Relaxed structures: V3Co

A uniaxial stress strained V3Co along [001]. Positive strain is tensile. The atoms and the rest of the lattice relaxed, so that the only stress is the imposed one.

V3Co (Pm-3n), relaxed in r2SCAN:
{"group": "Pm-3n", "cell": {"a": 4.615}, "sites": [["Co", "2a", 0, 0, 0], ["V", "6c", 0, 0.5, 0.25]]}

V3Co (Pm-3n), relaxed in r2SCAN+rVV10:
{"group": "Pm-3n", "cell": {"a": 4.603}, "sites": [["Co", "2a", 0, 0, 0], ["V", "6c", 0, 0.5, 0.25]]}

V3Co (Pm-3n), relaxed in HSE06:
{"group": "Pm-3n", "cell": {"a": 4.589}, "sites": [["Co", "2a", 0, 0, 0], ["V", "6c", 0, 0.5, 0.25]]}

V3Co (Pm-3n), -1% uniaxial strain along [001], relaxed in r2SCAN:
{"group": "P4_2/mmc", "cell": {"a": 4.626, "c": 4.569}, "sites": [["Co", "2c", 0, 0.5, 0], ["V", "2e", 0, 0, 0.25], ["V", "4k", 0.2502, 0.5, 0.5]]}

V3Co (Pm-3n), -1% uniaxial strain along [001], relaxed in PBEsol:
{"group": "P4_2/mmc", "cell": {"a": 4.6, "c": 4.544}, "sites": [["Co", "2c", 0, 0.5, 0], ["V", "2e", 0, 0, 0.25], ["V", "4k", 0.2502, 0.5, 0.5]]}

V3Co (Pm-3n), -1% uniaxial strain along [001], relaxed in r2SCAN+rVV10:
{"group": "P4_2/mmc", "cell": {"a": 4.613, "c": 4.557}, "sites": [["Co", "2c", 0, 0.5, 0], ["V", "2e", 0, 0, 0.25], ["V", "4k", 0.2501, 0.5, 0.5]]}

V3Co (Pm-3n), -1% uniaxial strain along [001], relaxed in HSE06:
{"group": "P4_2/mmc", "cell": {"a": 4.599, "c": 4.543}, "sites": [["Co", "2c", 0, 0.5, 0], ["V", "2e", 0, 0, 0.25], ["V", "4k", 0.2503, 0.5, 0.5]]}

V3Co (Pm-3n), -2% uniaxial strain along [001], relaxed in r2SCAN:
{"group": "P4_2/mmc", "cell": {"a": 4.636, "c": 4.523}, "sites": [["Co", "2c", 0, 0.5, 0], ["V", "2e", 0, 0, 0.25], ["V", "4k", 0.2503, 0.5, 0.5]]}

V3Co (Pm-3n), -2% uniaxial strain along [001], relaxed in PBEsol:
{"group": "P4_2/mmc", "cell": {"a": 4.611, "c": 4.498}, "sites": [["Co", "2c", 0, 0.5, 0], ["V", "2e", 0, 0, 0.25], ["V", "4k", 0.2504, 0.5, 0.5]]}

V3Co (Pm-3n), -2% uniaxial strain along [001], relaxed in r2SCAN+rVV10:
{"group": "P4_2/mmc", "cell": {"a": 4.624, "c": 4.511}, "sites": [["Co", "2c", 0, 0.5, 0], ["V", "2e", 0, 0, 0.25], ["V", "4k", 0.2503, 0.5, 0.5]]}

V3Co (Pm-3n), -2% uniaxial strain along [001], relaxed in HSE06:
{"group": "P4_2/mmc", "cell": {"a": 4.61, "c": 4.497}, "sites": [["Co", "2c", 0, 0.5, 0], ["V", "2e", 0, 0, 0.25], ["V", "4k", 0.2505, 0.5, 0.5]]}

V3Co (Pm-3n), -3% uniaxial strain along [001], relaxed in r2SCAN:
{"group": "P4_2/mmc", "cell": {"a": 4.648, "c": 4.477}, "sites": [["Co", "2c", 0, 0.5, 0], ["V", "2e", 0, 0, 0.25], ["V", "4k", 0.2505, 0.5, 0.5]]}

V3Co (Pm-3n), -3% uniaxial strain along [001], relaxed in PBEsol:
{"group": "P4_2/mmc", "cell": {"a": 4.622, "c": 4.452}, "sites": [["Co", "2c", 0, 0.5, 0], ["V", "2e", 0, 0, 0.25], ["V", "4k", 0.2506, 0.5, 0.5]]}

V3Co (Pm-3n), -3% uniaxial strain along [001], relaxed in r2SCAN+rVV10:
{"group": "P4_2/mmc", "cell": {"a": 4.636, "c": 4.465}, "sites": [["Co", "2c", 0, 0.5, 0], ["V", "2e", 0, 0, 0.25], ["V", "4k", 0.2505, 0.5, 0.5]]}

V3Co (Pm-3n), -3% uniaxial strain along [001], relaxed in HSE06:
{"group": "P4_2/mmc", "cell": {"a": 4.621, "c": 4.451}, "sites": [["Co", "2c", 0, 0.5, 0], ["V", "2e", 0, 0, 0.25], ["V", "4k", 0.2508, 0.5, 0.5]]}

V3Co (Pm-3n), -3% uniaxial strain along [001], other dimensions held, relaxed in r2SCAN:
{"group": "P4_2/mmc", "cell": {"a": 4.615, "c": 4.477}, "sites": [["Co", "2c", 0, 0.5, 0], ["V", "2e", 0, 0, 0.25], ["V", "4k", 0.2504, 0.5, 0.5]]}

V3Co (Pm-3n), -3% uniaxial strain along [001], other dimensions held, relaxed in PBEsol:
{"group": "P4_2/mmc", "cell": {"a": 4.59, "c": 4.452}, "sites": [["Co", "2c", 0, 0.5, 0], ["V", "2e", 0, 0, 0.25], ["V", "4k", 0.2504, 0.5, 0.5]]}

V3Co (Pm-3n), -3% uniaxial strain along [001], other dimensions held, relaxed in r2SCAN+rVV10:
{"group": "P4_2/mmc", "cell": {"a": 4.603, "c": 4.465}, "sites": [["Co", "2c", 0, 0.5, 0], ["V", "2e", 0, 0, 0.25], ["V", "4k", 0.2504, 0.5, 0.5]]}

V3Co (Pm-3n), -3% uniaxial strain along [001], other dimensions held, relaxed in HSE06:
{"group": "P4_2/mmc", "cell": {"a": 4.589, "c": 4.451}, "sites": [["Co", "2c", 0, 0.5, 0], ["V", "2e", 0, 0, 0.25], ["V", "4k", 0.2506, 0.5, 0.5]]}
